Relaxed structures: ZrSi

In ZrSi, every Zr atom was replaced by V, Hf or Ta. Each began in the structure of ZrSi, and the atoms and the lattice relaxed within its symmetry.

ZrSi (Cmmm), unstable to distortion according to a learned potential, relaxed in LDA (GPAW):
{"group": "Cmmm", "cell": {"a": 3.843, "b": 4.612, "c": 3.847}, "sites": [["Si", "2d", 0, 0, 0.5], ["Zr", "2b", 0, 0.5, 0]]}

VSi (Cmmm), unstable to distortion according to a learned potential, relaxed in LDA (GPAW):
{"group": "Cmmm", "cell": {"a": 3.207, "b": 4.178, "c": 3.696}, "sites": [["Si", "2d", 0, 0, 0.5], ["V", "2b", 0, 0.5, 0]]}

TaSi (Cmmm), held on the lattice of ZrSi, relaxed in LDA (GPAW):
{"group": "Cmmm", "cell": {"a": 3.843, "b": 4.612, "c": 3.847}, "sites": [["Si", "2d", 0, 0, 0.5], ["Ta", "2b", 0, 0.5, 0]]}
